Relaxed structures: AuGeAs2

Biaxial strain was applied to AuGeAs2 in the (100) plane. Positive strain is tensile. Indices refer to the conventional cell of the ordered crystal (C2/m). On the tetragonal axes of the simpler crystal in which Ge and As aren't told apart, (100) is of the type {001}. The atoms and the rest of the lattice relaxed, so that the only stress is the imposed one.

AuGeAs2 (C2/m), relaxed in r2SCAN+SOC (our DFT code):
{"group": "C2/m", "cell": {"a": 11.263, "b": 3.666, "c": 4.133, "beta": 109.49}, "sites": [["As", "4i", 0.2387, 0, 0.1859], ["Au", "2a", 0, 0, 0], ["Ge", "2d", 0, 0.5, 0.5]]}

AuGeAs2 (C2/m), relaxed in TM (VASP):
{"group": "C2/m", "cell": {"a": 11.216, "b": 3.619, "c": 4.061, "beta": 109.62}, "sites": [["As", "4i", 0.2407, 0, 0.1954], ["Au", "2a", 0, 0, 0], ["Ge", "2d", 0, 0.5, 0.5]]}

AuGeAs2 (C2/m), relaxed in HSE06 (our DFT code):
{"group": "C2/m", "cell": {"a": 11.251, "b": 3.653, "c": 4.167, "beta": 109.6}, "sites": [["As", "4i", 0.2384, 0, 0.1839], ["Au", "2a", 0, 0, 0], ["Ge", "2d", 0, 0.5, 0.5]]}

AuGeAs2 (C2/m), +1% biaxial strain in the (100) plane, relaxed in r2SCAN (our DFT code):
{"group": "C2/m", "cell": {"a": 11.285, "b": 3.699, "c": 4.187, "beta": 109.94}, "sites": [["As", "4i", 0.2392, 0, 0.1831], ["Au", "2a", 0, 0, 0], ["Ge", "2d", 0, 0.5, 0.5]]}

AuGeAs2 (C2/m), +1% biaxial strain in the (100) plane, relaxed in PBEsol (our DFT code):
{"group": "C2/m", "cell": {"a": 11.198, "b": 3.73, "c": 4.04, "beta": 109.47}, "sites": [["As", "4i", 0.2393, 0, 0.1926], ["Au", "2a", 0, 0, 0], ["Ge", "2d", 0, 0.5, 0.5]]}

AuGeAs2 (C2/m), +1% biaxial strain in the (100) plane, relaxed in r2SCAN+SOC (our DFT code):
{"group": "C2/m", "cell": {"a": 11.249, "b": 3.702, "c": 4.174, "beta": 109.69}, "sites": [["As", "4i", 0.2384, 0, 0.1829], ["Au", "2a", 0, 0, 0], ["Ge", "2d", 0, 0.5, 0.5]]}

AuGeAs2 (C2/m), +1% biaxial strain in the (100) plane, relaxed in HSE06 (our DFT code):
{"group": "C2/m", "cell": {"a": 11.248, "b": 3.689, "c": 4.21, "beta": 109.91}, "sites": [["As", "4i", 0.2382, 0, 0.1809], ["Au", "2a", 0, 0, 0], ["Ge", "2d", 0, 0.5, 0.5]]}

AuGeAs2 (C2/m), +2% biaxial strain in the (100) plane, relaxed in r2SCAN (our DFT code):
{"group": "C2/m", "cell": {"a": 11.273, "b": 3.736, "c": 4.229, "beta": 110.15}, "sites": [["As", "4i", 0.239, 0, 0.1801], ["Au", "2a", 0, 0, 0], ["Ge", "2d", 0, 0.5, 0.5]]}

AuGeAs2 (C2/m), +2% biaxial strain in the (100) plane, relaxed in PBEsol (our DFT code):
{"group": "C2/m", "cell": {"a": 11.189, "b": 3.767, "c": 4.08, "beta": 109.68}, "sites": [["As", "4i", 0.2391, 0, 0.1894], ["Au", "2a", 0, 0, 0], ["Ge", "2d", 0, 0.5, 0.5]]}

AuGeAs2 (C2/m), +2% biaxial strain in the (100) plane, relaxed in r2SCAN+SOC (our DFT code):
{"group": "C2/m", "cell": {"a": 11.238, "b": 3.739, "c": 4.216, "beta": 109.9}, "sites": [["As", "4i", 0.2383, 0, 0.1799], ["Au", "2a", 0, 0, 0], ["Ge", "2d", 0, 0.5, 0.5]]}

AuGeAs2 (C2/m), +2% biaxial strain in the (100) plane, relaxed in HSE06 (our DFT code):
{"group": "C2/m", "cell": {"a": 11.248, "b": 3.725, "c": 4.251, "beta": 110.2}, "sites": [["As", "4i", 0.238, 0, 0.1779], ["Au", "2a", 0, 0, 0], ["Ge", "2d", 0, 0.5, 0.5]]}

AuGeAs2 (C2/m), +3% biaxial strain in the (100) plane, relaxed in r2SCAN (our DFT code):
{"group": "C2/m", "cell": {"a": 11.265, "b": 3.772, "c": 4.27, "beta": 110.38}, "sites": [["As", "4i", 0.2388, 0, 0.1772], ["Au", "2a", 0, 0, 0], ["Ge", "2d", 0, 0.5, 0.5]]}

AuGeAs2 (C2/m), +3% biaxial strain in the (100) plane, relaxed in PBEsol (our DFT code):
{"group": "C2/m", "cell": {"a": 11.185, "b": 3.804, "c": 4.12, "beta": 109.9}, "sites": [["As", "4i", 0.2389, 0, 0.1862], ["Au", "2a", 0, 0, 0], ["Ge", "2d", 0, 0.5, 0.5]]}

AuGeAs2 (C2/m), +3% biaxial strain in the (100) plane, relaxed in r2SCAN+SOC (our DFT code):
{"group": "C2/m", "cell": {"a": 11.232, "b": 3.775, "c": 4.257, "beta": 110.15}, "sites": [["As", "4i", 0.2381, 0, 0.177], ["Au", "2a", 0, 0, 0], ["Ge", "2d", 0, 0.5, 0.5]]}

AuGeAs2 (C2/m), +3% biaxial strain in the (100) plane, relaxed in TM (VASP):
{"group": "C2/m", "cell": {"a": 11.195, "b": 3.728, "c": 4.181, "beta": 110.36}, "sites": [["As", "4i", 0.2399, 0, 0.1855], ["Au", "2a", 0, 0, 0], ["Ge", "2d", 0, 0.5, 0.5]]}

AuGeAs2 (C2/m), +3% biaxial strain in the (100) plane, relaxed in HSE06 (our DFT code):
{"group": "C2/m", "cell": {"a": 11.252, "b": 3.762, "c": 4.293, "beta": 110.53}, "sites": [["As", "4i", 0.2379, 0, 0.1751], ["Au", "2a", 0, 0, 0], ["Ge", "2d", 0, 0.5, 0.5]]}

AuGeAs2 (C2/m), +3% biaxial strain in the (100) plane, other dimensions held, relaxed in r2SCAN (our DFT code):
{"group": "C2/m", "cell": {"a": 11.344, "b": 3.772, "c": 4.27, "beta": 110.32}, "sites": [["As", "4i", 0.2384, 0, 0.1769], ["Au", "2a", 0, 0, 0], ["Ge", "2d", 0, 0.5, 0.5]]}

AuGeAs2 (C2/m), +3% biaxial strain in the (100) plane, other dimensions held, relaxed in PBEsol (our DFT code):
{"group": "C2/m", "cell": {"a": 11.247, "b": 3.804, "c": 4.12, "beta": 109.82}, "sites": [["As", "4i", 0.2386, 0, 0.186], ["Au", "2a", 0, 0, 0], ["Ge", "2d", 0, 0.5, 0.5]]}

AuGeAs2 (C2/m), +3% biaxial strain in the (100) plane, other dimensions held, relaxed in r2SCAN+SOC (our DFT code):
{"group": "C2/m", "cell": {"a": 11.305, "b": 3.775, "c": 4.257, "beta": 110.07}, "sites": [["As", "4i", 0.2377, 0, 0.1768], ["Au", "2a", 0, 0, 0], ["Ge", "2d", 0, 0.5, 0.5]]}

AuGeAs2 (C2/m), +3% biaxial strain in the (100) plane, other dimensions held, relaxed in HSE06 (our DFT code):
{"group": "C2/m", "cell": {"a": 11.293, "b": 3.762, "c": 4.293, "beta": 110.2}, "sites": [["As", "4i", 0.2375, 0, 0.175], ["Au", "2a", 0, 0, 0], ["Ge", "2d", 0, 0.5, 0.5]]}
